Relaxed structures from a DFT study of Cr on Cd's site in CdS (F-43m)

They can include metastable forms and reference structures, such as a clean host or a free molecule. Learned potentials proposed many of the starting structures, and made any amorphous part.

A periodic cell (Cd26CrS27, charge +4), relaxed in r2SCAN:
54
Lattice="-8.8163 0 8.8163 0 8.8163 8.8163 -8.8163 8.8163 0" pbc="T T T"
Cd -3.072 3.071 0.129
Cd -5.826 5.827 0.096
Cd -5.873 2.935 2.941
Cd -2.944 5.875 2.947
Cd -2.999 0.087 3.003
Cd -8.719 5.813 3.005
Cd -5.786 8.707 3.031
Cd -0.119 3.051 3.051
S -4.405 4.389 4.411
S -7.364 7.357 4.419
S -10.258 10.249 4.416
Cd -5.803 0.089 5.805
Cd -8.697 3.045 5.77
Cd -0.096 5.821 5.819
Cd -3.059 8.7 5.76
Cd -11.738 5.904 5.892
Cd -5.869 5.873 5.873
Cd -8.808 8.813 5.935
Cd -5.907 11.748 5.9
Cd -11.752 11.753 5.878
S -10.289 7.339 7.343
S -7.344 10.286 7.346
S -7.369 4.408 7.373
S -4.414 7.361 7.37
S -13.215 10.25 7.373
S -10.263 13.208 7.371
Cd -5.766 3.047 8.7
Cd -2.992 5.826 8.727
Cd -8.814 5.942 8.815
Cd -11.696 8.813 8.824
Cd -5.935 8.816 8.81
Cd -8.814 11.705 8.819
Cr -8.812 17.622 8.816
S -16.423 10.024 10.021
S -10.045 16.399 10.044
S -10.26 4.412 10.261
S -7.34 7.34 10.29
S -13.214 7.36 10.269
S -4.411 10.248 10.262
S -10.287 10.285 10.29
S -13.211 13.235 10.3
S -7.363 13.206 10.271
Cd -5.892 5.903 11.738
Cd -8.821 8.815 11.696
Cd -11.732 11.748 11.729
S -10.266 7.364 13.218
S -7.369 10.249 13.22
S -13.233 10.325 13.217
S -16.147 13.237 13.235
S -10.303 13.228 13.218
S -13.219 16.152 13.222
S -13.244 13.242 16.142
S -10.013 10.016 16.433
S -16.397 16.395 16.402

A periodic cell (Cd26CrS27, charge +4, atomic moments summing to 3.3 μB), relaxed in r2SCAN:
54
Lattice="-8.8163 0 8.8163 0 8.8163 8.8163 -8.8163 8.8163 0" pbc="T T T"
Cd -5.878 5.875 0.037
Cd -2.95 2.955 0.054
Cd -5.875 2.941 2.939
Cd -8.778 5.871 2.944
Cd -2.942 5.882 2.94
Cd -5.881 8.779 2.938
Cd -2.945 0.045 2.953
Cd -0.051 2.958 2.957
S -4.407 4.407 4.409
S -7.356 7.353 4.416
S -10.276 10.274 4.418
Cd -5.864 0.046 5.867
Cd -2.938 2.943 5.879
Cd -8.763 2.955 5.863
Cd -11.759 5.89 5.874
Cd -5.874 5.881 5.876
Cd -0.039 5.872 5.871
Cd -8.816 8.826 5.891
Cd -2.94 8.772 5.876
S -10.288 7.344 7.345
S -7.344 10.281 7.348
S -7.357 4.42 7.357
S -4.413 7.353 7.358
S -13.216 10.273 7.354
S -10.274 13.214 7.355
Cd -5.864 2.954 8.765
Cd -8.816 5.918 8.816
Cd -2.941 5.871 8.776
Cd -11.743 8.824 8.814
Cd -5.893 8.828 8.818
Cd -8.817 11.744 8.815
Cr -8.813 17.606 8.821
S -16.348 10.118 10.099
S -10.129 16.327 10.126
S -10.274 4.421 10.277
S -7.341 7.344 10.29
S -13.221 7.354 10.278
S -10.286 10.281 10.286
S -4.412 10.272 10.282
S -13.222 13.218 10.277
S -7.354 13.213 10.28
Cd -8.816 8.828 11.736
Cd -5.875 5.888 11.756
Cd -11.758 11.757 11.752
S -10.273 7.355 13.216
S -13.223 10.272 13.227
S -7.352 10.272 13.216
S -16.167 13.22 13.227
S -10.28 13.217 13.225
S -13.224 16.167 13.224
Cd -14.694 11.76 14.693
S -13.224 13.22 16.174
S -16.322 16.33 16.322
S -10.095 10.11 16.355

A periodic cell (Cd26CrS27, charge +2, atomic moments summing to 1.8 μB), relaxed in r2SCAN:
54
Lattice="-8.8163 0 8.8163 0 8.8163 8.8163 -8.8163 8.8163 0" pbc="T T T"
Cd -5.867 5.871 0.049
Cd -2.96 2.965 0.063
Cd -5.877 2.946 2.941
Cd -2.944 5.883 2.944
Cd -5.868 8.768 2.949
Cd -2.952 0.057 2.954
Cd -0.061 2.964 2.958
Cd -8.765 5.863 2.957
S -4.407 4.403 4.41
S -7.357 7.357 4.417
S -10.271 10.271 4.418
Cd -5.857 0.057 5.857
Cd -2.939 2.946 5.877
Cd -8.756 2.957 5.863
Cd -11.748 5.886 5.884
Cd -5.873 5.881 5.873
Cd -0.05 5.87 5.864
Cd -8.814 8.82 5.913
Cd -2.957 8.767 5.861
Cd -5.886 11.752 5.884
S -10.288 7.343 7.343
S -7.345 10.287 7.345
S -7.358 4.419 7.359
S -4.416 7.357 7.359
S -13.213 10.27 7.36
S -10.271 13.216 7.359
Cd -5.857 2.963 8.754
Cd -8.816 5.923 8.816
Cd -2.95 5.87 8.765
Cd -11.718 8.82 8.818
Cd -5.914 8.822 8.815
Cd -8.816 11.728 8.816
Cr -8.813 17.604 8.822
S -16.35 10.113 10.094
S -10.126 16.329 10.125
S -10.273 4.42 10.275
S -7.342 7.343 10.29
S -13.216 7.357 10.275
S -10.286 10.287 10.287
S -4.417 10.271 10.275
S -13.223 13.222 10.282
S -7.357 13.215 10.275
Cd -5.884 5.888 11.748
Cd -8.817 8.822 11.719
Cd -11.749 11.751 11.747
S -10.273 7.359 13.218
S -13.227 10.285 13.223
S -7.358 10.27 13.216
S -16.166 13.222 13.225
S -10.282 13.216 13.228
S -13.221 16.165 13.223
S -13.225 13.221 16.168
S -16.323 16.334 16.324
S -10.093 10.102 16.361

A periodic cell (Cd26CrS27, atomic moments summing to 3.3 μB), relaxed in r2SCAN:
54
Lattice="-8.8163 0 8.8163 0 8.8163 8.8163 -8.8163 8.8163 0" pbc="T T T"
Cd -5.902 5.889 0.013
Cd -8.793 5.878 2.929
Cd -2.951 5.893 2.942
Cd -5.858 2.911 2.951
S -4.405 4.396 4.411
S -7.338 7.348 4.403
S -10.274 10.272 4.396
Cd -8.831 2.952 5.889
Cd -11.764 5.898 5.872
Cd -5.865 5.893 5.875
Cd -0.024 5.879 5.886
Cd -8.81 8.818 5.876
Cd -11.77 11.726 5.87
S -7.343 4.418 7.345
S -10.289 7.349 7.346
S -4.389 7.351 7.345
S -7.339 10.279 7.345
S -10.294 13.186 7.34
S -13.247 10.27 7.361
Cd -11.731 2.945 8.794
Cd -5.901 2.946 8.833
Cd -8.816 5.892 8.816
Cd -2.915 5.888 8.801
Cd -11.761 8.818 8.822
Cd -5.87 8.819 8.813
Cd -8.814 11.747 8.818
Cr -8.814 17.607 8.821
S -16.239 10.244 10.226
S -10.168 16.186 10.188
S -10.289 4.418 10.289
S -13.241 7.351 10.291
S -7.342 7.35 10.288
S -10.29 10.279 10.291
S -4.382 10.272 10.274
S -13.219 13.237 10.279
S -7.333 13.187 10.297
Cd -8.806 2.952 11.742
Cd -14.724 8.857 11.73
Cd -11.703 17.618 11.708
Cd -5.87 5.896 11.759
Cd -8.82 8.819 11.758
Cd -11.761 11.765 11.753
S -10.293 7.348 13.231
S -13.223 10.284 13.225
S -7.355 10.274 13.241
S -16.162 13.236 13.23
S -10.288 13.236 13.219
S -13.224 16.197 13.224
Cd -11.725 8.858 14.718
Cd -14.691 11.765 14.693
Cd -14.745 17.618 14.74
S -10.206 10.24 16.226
S -13.23 13.237 16.168
S -16.281 16.187 16.261

A periodic cell (Cd26CrS27, charge -2), relaxed in r2SCAN:
54
Lattice="-8.8163 0 8.8163 0 8.8163 8.8163 -8.8163 8.8163 0" pbc="T T T"
Cd -5.874 2.932 2.941
S -4.407 4.406 4.409
S -7.343 7.345 4.405
S -10.287 10.274 4.402
Cd -2.942 2.936 5.876
Cd -5.884 5.88 5.885
Cd -8.816 8.819 5.873
S -7.35 4.382 7.349
S -4.401 7.345 7.346
S -13.233 10.272 7.344
S -10.287 13.221 7.345
S -10.282 7.337 7.351
S -7.346 10.282 7.351
Cr -8.822 0.039 8.815
Cd -8.817 5.864 8.816
Cd -11.76 8.819 8.816
Cd -5.871 8.819 8.818
Cd -14.721 11.714 8.843
Cd -8.816 11.765 8.817
Cd -11.704 14.749 8.836
S -16.302 10.136 10.139
S -10.094 16.316 10.101
S -10.281 4.381 10.286
S -13.23 7.348 10.289
S -7.348 7.337 10.284
S -10.284 10.282 10.285
S -4.395 10.27 10.292
S -13.22 13.232 10.262
S -7.342 13.219 10.291
Cd -11.749 5.881 11.748
Cd -14.723 8.854 11.729
Cd -17.6 11.711 11.729
Cd -8.833 14.744 11.71
Cd -11.684 17.579 11.691
Cd -8.817 8.819 11.76
Cd -11.756 11.771 11.753
Cd -14.684 14.698 11.762
S -10.288 7.346 13.232
S -13.225 10.299 13.225
S -7.343 10.272 13.235
S -16.183 13.234 13.23
S -10.271 13.233 13.219
S -13.222 16.192 13.223
Cd -11.73 8.856 14.72
Cd -8.847 11.718 14.714
Cd -14.694 11.771 14.695
Cd -11.764 14.699 14.685
Cd -17.613 14.751 14.745
Cd -14.759 17.579 14.758
S -13.226 13.232 16.185
S -10.144 10.146 16.298
S -16.348 16.324 16.357
Cd -11.729 11.715 17.605
Cd -14.741 14.746 17.616

A periodic cell (Cd26CrS27, charge -2, atomic moments summing to 3.3 μB), relaxed in r2SCAN:
54
Lattice="-8.8163 0 8.8163 0 8.8163 8.8163 -8.8163 8.8163 0" pbc="T T T"
S -4.407 4.404 4.409
S -7.344 7.345 4.391
S -10.283 10.282 4.399
Cd -2.943 2.931 5.873
Cd -5.874 5.898 5.871
Cd -8.813 8.817 5.864
S -7.339 4.411 7.341
S -10.287 7.348 7.348
S -4.389 7.342 7.343
S -13.234 10.282 7.347
S -7.34 10.276 7.346
S -10.288 13.211 7.344
Cr -8.82 0.007 8.817
Cd -8.816 5.877 8.817
Cd -11.773 8.817 8.82
Cd -5.857 8.818 8.813
Cd -14.724 11.74 8.842
Cd -8.816 11.753 8.817
Cd -11.724 14.716 8.839
S -16.23 10.24 10.214
S -10.228 16.204 10.226
S -10.291 4.411 10.294
S -13.242 7.343 10.29
S -7.343 7.349 10.287
S -10.29 10.276 10.29
S -4.394 10.281 10.289
S -13.226 13.224 10.28
S -7.342 13.212 10.29
Cd -14.732 8.87 11.717
Cd -17.603 11.737 11.722
Cd -8.841 14.717 11.723
Cd -11.713 17.606 11.717
Cd -11.761 5.898 11.76
Cd -8.819 8.817 11.769
Cd -5.875 11.746 11.759
Cd -11.762 11.764 11.763
Cd -14.686 14.701 11.764
S -10.288 7.343 13.242
S -13.224 10.275 13.225
S -7.346 10.28 13.236
S -16.169 13.224 13.223
S -10.278 13.223 13.229
S -13.223 16.182 13.226
Cd -11.718 8.87 14.729
Cd -8.845 11.736 14.726
Cd -14.687 11.764 14.687
Cd -17.609 14.719 14.727
Cd -11.762 14.699 14.687
Cd -14.734 17.607 14.735
S -10.216 10.237 16.234
S -13.22 13.221 16.172
S -16.221 16.206 16.225
Cd -11.721 11.737 17.605
Cd -14.725 14.716 17.608

A periodic cell (Cd26CrS27, charge -1, atomic moments summing to 3.8 μB), relaxed in r2SCAN:
54
Lattice="-8.8163 0 8.8163 0 8.8163 8.8163 -8.8163 8.8163 0" pbc="T T T"
Cr -0.002 0.001 0.002
S -4.407 4.403 4.409
S -7.343 7.344 4.395
S -10.285 10.281 4.401
Cd -5.874 5.895 5.874
Cd -8.812 8.82 5.865
Cd -11.756 11.75 5.877
S -7.34 4.409 7.342
S -10.287 7.348 7.348
S -4.392 7.342 7.345
S -13.232 10.281 7.346
S -7.341 10.279 7.347
S -10.287 13.215 7.345
Cd -8.817 5.875 8.816
Cd -11.772 8.82 8.82
Cd -5.859 8.82 8.813
Cd -14.726 11.735 8.843
Cd -8.816 11.76 8.817
Cd -11.724 14.72 8.841
S -16.226 10.237 10.218
S -10.233 16.202 10.232
S -10.29 4.408 10.293
S -13.238 7.343 10.29
S -7.345 7.348 10.286
S -10.289 10.279 10.289
S -4.397 10.282 10.289
S -13.228 13.222 10.278
S -7.342 13.216 10.29
Cd -14.729 8.868 11.719
Cd -17.603 11.732 11.721
Cd -8.842 14.721 11.725
Cd -11.717 17.607 11.718
Cd -11.759 5.895 11.758
Cd -8.82 8.82 11.769
Cd -11.762 11.77 11.764
Cd -5.876 11.75 11.755
Cd -14.688 14.699 11.761
S -10.287 7.343 13.239
S -13.222 10.276 13.226
S -7.345 10.282 13.233
S -16.17 13.221 13.221
S -10.276 13.222 13.231
S -13.225 16.177 13.224
Cd -11.718 8.867 14.73
Cd -8.845 11.733 14.727
Cd -14.686 11.769 14.687
Cd -17.607 14.722 14.725
Cd -11.763 14.7 14.685
Cd -14.733 17.607 14.731
S -10.217 10.234 16.231
S -13.218 13.221 16.173
S -16.215 16.203 16.218
Cd -11.72 11.733 17.603
Cd -14.724 14.721 17.606

A periodic cell (Cd26CrS27, charge +1, atomic moments summing to 2.6 μB), relaxed in r2SCAN:
54
Lattice="-8.8163 0 8.8163 0 8.8163 8.8163 -8.8163 8.8163 0" pbc="T T T"
Cd -5.896 5.915 0.025
Cd -2.93 0.045 2.937
Cd -5.88 2.947 2.934
Cd -2.928 5.849 2.927
Cd -8.786 5.911 2.933
Cd -8.818 11.743 2.943
Cd -5.851 8.785 2.971
S -4.406 4.394 4.41
S -7.339 7.34 4.436
S -10.268 10.276 4.424
Cd -2.965 8.794 5.845
Cd -5.885 0.044 5.878
Cd -5.883 5.849 5.894
Cd -11.754 5.889 5.881
Cd -0.029 5.915 5.887
Cd -8.81 8.814 5.905
Cd -11.75 11.765 5.884
Cd -5.887 11.765 5.887
S -4.419 7.344 7.344
S -7.365 4.37 7.364
S -10.284 7.336 7.351
S -13.216 10.274 7.359
S -7.343 10.287 7.35
S -10.272 13.23 7.358
Cr -8.817 0.044 8.819
Cd -8.816 5.885 8.816
Cd -2.92 5.915 8.792
Cd -11.737 8.813 8.821
Cd -5.894 8.815 8.813
Cd -14.698 11.735 8.812
Cd -8.814 11.748 8.817
Cd -2.941 11.742 8.812
S -16.243 10.103 10.212
S -10.136 16.319 10.153
S -10.267 4.37 10.268
S -13.207 7.341 10.292
S -7.346 7.337 10.282
S -10.286 10.287 10.283
S -4.412 10.276 10.275
S -13.218 13.234 10.271
S -7.354 13.23 10.28
Cd -5.879 5.887 11.75
Cd -8.821 8.815 11.728
Cd -11.748 11.765 11.744
S -10.289 7.344 13.203
S -13.227 10.305 13.223
S -7.361 10.276 13.212
S -16.172 13.237 13.233
S -10.28 13.237 13.216
S -13.224 16.181 13.223
Cd -8.819 11.743 14.687
S -10.208 10.117 16.235
S -13.234 13.238 16.174
S -16.306 16.324 16.306

A periodic cell (Cd26CrS27, charge +3, atomic moments summing to 1.1 μB), relaxed in r2SCAN:
54
Lattice="-8.8163 0 8.8163 0 8.8163 8.8163 -8.8163 8.8163 0" pbc="T T T"
Cd -2.955 2.958 0.043
Cd -5.881 5.882 0.037
Cd -2.945 0.05 2.943
Cd -5.874 2.941 2.939
Cd -8.779 5.879 2.939
Cd -2.951 5.881 2.935
Cd -5.886 8.793 2.933
Cd -0.051 2.968 2.957
S -4.41 4.408 4.407
S -7.358 7.355 4.413
S -10.272 10.274 4.415
Cd -5.87 0.05 5.864
Cd -2.944 2.942 5.871
Cd -8.771 2.961 5.855
Cd -11.755 5.898 5.876
Cd -5.873 5.882 5.873
Cd -0.044 5.884 5.871
Cd -8.819 8.83 5.897
Cd -2.941 8.788 5.872
Cd -5.886 11.765 5.883
S -10.287 7.341 7.343
S -7.348 10.279 7.346
S -7.361 4.419 7.354
S -4.415 7.358 7.355
S -13.219 10.274 7.355
S -10.277 13.211 7.351
Cd -5.867 2.959 8.764
Cd -8.818 5.914 8.813
Cd -2.944 5.876 8.77
Cd -11.735 8.83 8.808
Cd -5.902 8.83 8.818
Cd -8.819 11.751 8.813
Cr -8.817 17.618 8.819
S -16.355 10.125 10.097
S -10.13 16.323 10.121
S -10.277 4.419 10.271
S -7.347 7.342 10.284
S -13.223 7.359 10.272
S -10.287 10.279 10.281
S -4.415 10.273 10.272
S -13.225 13.222 10.278
S -7.357 13.21 10.277
Cd -5.881 5.899 11.749
Cd -8.818 8.829 11.728
Cd -11.753 11.764 11.741
S -10.281 7.355 13.212
S -13.228 10.276 13.221
S -7.361 10.273 13.212
S -16.165 13.226 13.228
S -10.287 13.221 13.217
S -13.223 16.17 13.221
S -13.229 13.223 16.166
S -10.097 10.113 16.35
S -16.326 16.331 16.32

A periodic cell (Cd26CrS27, charge +3, atomic moments summing to 2.5 μB), relaxed in r2SCAN:
54
Lattice="-8.8163 0 8.8163 0 8.8163 8.8163 -8.8163 8.8163 0" pbc="T T T"
Cd -5.867 5.871 0.046
Cd -2.952 2.955 0.058
Cd -5.874 2.946 2.942
Cd -8.771 5.872 2.95
Cd -2.943 5.879 2.94
Cd -5.874 8.771 2.944
Cd -2.952 0.055 2.955
Cd -0.056 2.959 2.956
S -4.407 4.409 4.409
S -7.358 7.353 4.419
S -10.274 10.274 4.42
Cd -5.864 0.055 5.864
Cd -2.941 2.947 5.875
Cd -8.758 2.958 5.86
Cd -11.752 5.894 5.881
Cd -5.874 5.879 5.876
Cd -0.046 5.871 5.866
Cd -8.816 8.829 5.905
Cd -2.945 8.767 5.871
Cd -5.88 11.762 5.88
S -10.287 7.341 7.344
S -7.344 10.283 7.346
S -7.359 4.418 7.359
S -4.417 7.353 7.36
S -13.213 10.273 7.356
S -10.273 13.214 7.357
Cd -5.865 2.954 8.76
Cd -8.816 5.917 8.816
Cd -2.949 5.868 8.77
Cd -11.727 8.828 8.814
Cd -5.905 8.828 8.818
Cd -8.815 11.746 8.816
Cr -8.813 17.604 8.821
S -16.347 10.115 10.101
S -10.129 16.326 10.126
S -10.273 4.418 10.275
S -7.343 7.341 10.288
S -13.214 7.354 10.274
S -10.286 10.283 10.286
S -4.418 10.273 10.278
S -13.225 13.216 10.28
S -7.357 13.214 10.277
Cd -8.816 8.828 11.726
Cd -5.88 5.894 11.751
Cd -11.753 11.76 11.751
S -10.272 7.354 13.214
S -13.224 10.27 13.225
S -7.356 10.273 13.213
S -16.165 13.219 13.225
S -10.282 13.216 13.225
S -13.224 16.168 13.226
S -13.222 13.216 16.17
S -16.322 16.327 16.324
S -10.095 10.106 16.356

A periodic cell (Cd63CrS64, charge +2, atomic moments summing to 1.8 μB), relaxed in r2SCAN:
128
Lattice="-11.755 0 11.755 0 11.755 11.755 -11.755 11.755 0" pbc="T T T"
Cd -8.809 8.81 0.049
Cd -2.951 2.952 0.055
Cd -2.95 0.052 2.95
Cd -5.889 2.949 2.947
Cd -0.054 2.953 2.95
Cd -8.809 5.869 2.946
Cd -2.948 5.892 2.948
Cd -5.869 8.811 2.946
Cd -8.811 11.707 2.945
Cd -11.706 8.805 2.951
S -4.405 4.405 4.406
S -7.35 7.349 4.406
S -10.3 10.299 4.413
S -13.211 13.21 4.414
Cd -5.877 -0.002 5.877
Cd -8.808 2.949 5.867
Cd -2.947 2.949 5.888
Cd -5.878 5.88 5.878
Cd -14.691 8.821 5.888
Cd -8.809 8.811 5.888
Cd -2.947 8.812 5.867
Cd -11.755 11.757 5.924
Cd -8.821 14.692 5.886
S -10.293 7.345 7.346
S -4.406 7.349 7.35
S -7.347 10.292 7.346
S -16.164 13.217 7.346
S -13.217 16.164 7.346
S -7.349 4.404 7.35
S -13.229 10.281 7.355
S -10.281 13.229 7.355
Cd -8.803 0.052 8.803
Cd -11.702 2.948 8.809
Cd -5.866 2.949 8.808
Cd -14.69 5.887 8.82
Cd -8.808 5.891 8.807
Cd -2.947 5.87 8.808
Cd -17.623 8.821 8.82
Cd -11.75 8.824 8.822
Cd -5.888 8.811 8.808
Cd -0.05 8.809 8.806
Cd -2.949 11.706 8.807
Cd -14.688 11.762 8.822
Cd -8.823 11.752 8.822
Cd -11.761 14.69 8.822
Cd -5.888 14.692 8.82
Cd -8.821 17.625 8.82
S -10.3 4.414 10.3
S -7.346 7.345 10.293
S -13.23 7.355 10.281
S -16.155 10.281 10.281
S -10.287 10.286 10.287
S -4.414 10.299 10.3
S -19.095 13.21 10.299
S -13.223 13.222 10.287
S -7.356 13.229 10.281
S -16.164 16.164 10.292
S -10.282 16.155 10.281
S -13.211 19.096 10.299
Cd -8.805 2.952 11.701
Cd -8.822 8.824 11.75
Cd -2.948 8.809 11.705
Cd -14.688 14.69 11.749
Cd -11.755 5.928 11.755
Cd -5.877 5.88 11.759
Cd -14.689 8.824 11.76
Cd -17.586 11.757 11.755
Cd -11.756 11.757 11.755
Cd -5.925 11.758 11.754
Cd -8.823 14.691 11.761
Cd -11.756 17.589 11.755
Cr -11.754 23.497 11.758
S -22.227 13.045 13.038
S -13.053 22.216 13.052
S -13.211 4.415 13.211
S -16.165 7.346 13.218
S -10.281 7.355 13.229
S -19.098 10.299 13.211
S -13.223 10.286 13.223
S -7.354 10.281 13.229
S -16.155 13.228 13.229
S -10.287 13.222 13.223
S -4.415 13.21 13.212
S -19.129 16.135 13.22
S -13.229 16.154 13.229
S -7.346 16.163 13.218
S -16.135 19.128 13.221
S -10.299 19.096 13.211
Cd -8.82 5.888 14.689
Cd -11.761 8.825 14.688
Cd -5.887 8.822 14.689
Cd -14.689 11.752 14.688
Cd -8.822 11.762 14.688
Cd -17.625 14.691 14.69
Cd -11.75 14.69 14.688
Cd -14.691 17.624 14.69
S -19.133 13.22 16.133
S -22.044 16.135 16.135
S -13.222 19.126 16.137
S -16.136 22.042 16.137
S -13.218 7.346 16.165
S -16.165 10.293 16.164
S -10.281 10.281 16.155
S -13.229 13.229 16.155
S -7.346 13.216 16.165
S -16.164 16.161 16.163
S -10.293 16.163 16.165
S -19.102 19.1 16.162
Cd -11.751 5.88 17.632
Cd -8.82 8.821 17.622
Cd -17.635 11.763 17.631
Cd -11.756 11.758 17.585
Cd -14.69 14.692 17.624
Cd -17.633 17.634 17.632
Cd -11.76 17.632 17.634
S -13.211 10.3 19.097
S -16.136 13.221 19.131
S -10.299 13.209 19.096
S -13.22 16.132 19.132
S -19.103 16.162 19.102
S -22.044 19.129 19.129
S -16.163 19.099 19.103
S -19.127 22.042 19.127
S -16.136 16.134 22.045
S -19.13 19.129 22.044
S -13.038 13.039 22.231
S -22.213 22.217 22.213
Cd -17.634 17.635 23.506

A periodic cell (Cd63CrS64, atomic moments summing to 3.3 μB), relaxed in r2SCAN:
128
Lattice="-11.755 0 11.755 0 11.755 11.755 -11.755 11.755 0" pbc="T T T"
Cd -8.846 8.828 0.016
Cd -8.804 5.858 2.948
Cd -2.943 5.881 2.939
Cd -11.73 8.816 2.929
Cd -5.89 8.823 2.938
S -4.405 4.397 4.406
S -7.344 7.337 4.411
S -10.279 10.288 4.403
S -13.211 13.213 4.391
Cd -11.754 5.88 5.874
Cd -5.877 5.867 5.878
Cd -0.001 5.88 5.88
Cd -14.69 8.822 5.871
Cd -8.811 8.821 5.873
Cd -2.944 8.821 5.881
Cd -11.75 11.753 5.874
Cd -14.693 14.675 5.866
S -10.281 7.346 7.343
S -4.409 7.338 7.346
S -13.221 10.283 7.346
S -7.341 10.284 7.347
S -16.168 13.212 7.346
S -10.283 13.22 7.345
S -13.226 16.147 7.337
S -7.349 4.397 7.35
Cd -11.766 2.941 8.835
Cd -14.696 5.885 8.814
Cd -8.812 5.881 8.816
Cd -2.95 5.857 8.808
Cd -17.642 8.822 8.822
Cd -11.752 8.816 8.815
Cd -5.866 8.823 8.816
Cd -0.026 8.816 8.826
Cd -14.694 11.752 8.817
Cd -8.813 11.755 8.815
Cd -17.65 14.673 8.822
Cd -11.756 14.689 8.813
Cd -8.821 17.635 8.82
S -10.287 4.414 10.287
S -13.226 7.349 10.285
S -7.339 7.348 10.284
S -16.167 10.285 10.29
S -10.283 10.283 10.285
S -4.39 10.291 10.281
S -19.13 13.212 10.301
S -13.224 13.219 10.286
S -7.34 13.219 10.285
S -16.176 16.146 10.285
S -10.283 16.151 10.284
S -13.228 19.071 10.282
Cd -14.659 2.933 11.735
Cd -2.91 8.827 11.738
Cd -8.852 2.932 11.772
Cd -11.755 5.884 11.755
Cd -14.697 8.817 11.758
Cd -8.814 8.817 11.753
Cd -17.642 11.753 11.76
Cd -11.755 11.753 11.755
Cd -5.868 11.754 11.751
Cd -14.697 14.689 11.755
Cd -8.812 14.688 11.755
Cd -17.629 17.636 11.758
Cd -11.754 17.618 11.756
Cd -5.882 17.636 11.752
Cr -11.755 23.487 11.758
S -13.093 22.058 13.118
S -13.224 4.414 13.223
S -16.171 7.348 13.227
S -10.284 7.349 13.225
S -19.12 10.29 13.229
S -13.226 10.283 13.226
S -7.343 10.285 13.221
S -22.122 13.177 13.167
S -16.168 13.219 13.226
S -10.285 13.219 13.225
S -4.379 13.213 13.209
S -7.333 16.145 13.226
S -19.111 16.156 13.22
S -13.226 16.151 13.227
S -16.143 19.116 13.215
S -10.281 19.072 13.229
Cd -14.624 23.494 14.63
Cd -11.747 2.942 14.676
Cd -8.815 5.884 14.695
Cd -11.758 8.816 14.695
Cd -5.87 8.822 14.688
Cd -20.608 11.788 14.665
Cd -14.697 11.755 14.695
Cd -8.816 11.752 14.693
Cd -17.637 14.696 14.694
Cd -11.754 14.689 14.697
Cd -5.859 14.673 14.688
Cd -14.69 17.635 14.689
S -16.127 22.055 16.128
S -13.229 7.346 16.168
S -16.169 10.284 16.163
S -10.289 10.284 16.165
S -19.112 13.22 16.154
S -13.227 13.22 16.167
S -7.341 13.213 16.164
S -10.282 16.147 16.174
S -22.042 16.161 16.16
S -16.163 16.165 16.161
S -19.098 19.111 16.165
S -13.218 19.111 16.15
Cd -8.821 8.822 17.638
Cd -17.633 11.764 17.632
Cd -11.76 11.754 17.637
Cd -20.571 14.696 17.631
Cd -14.696 14.697 17.633
Cd -8.817 14.675 17.645
Cd -17.633 17.637 17.632
Cd -17.633 23.491 17.632
S -13.231 10.288 19.107
S -16.152 13.22 19.112
S -10.299 13.214 19.12
S -19.103 16.165 19.104
S -13.223 16.161 19.106
S -22.047 19.111 19.115
S -16.167 19.111 19.1
S -19.138 22.056 19.137
Cd -14.657 11.788 20.6
Cd -17.63 14.697 20.57
Cd -20.643 23.493 20.635
S -16.154 16.157 22.044
S -19.122 19.116 22.05
S -13.143 13.176 22.1
S -22.172 22.057 22.148
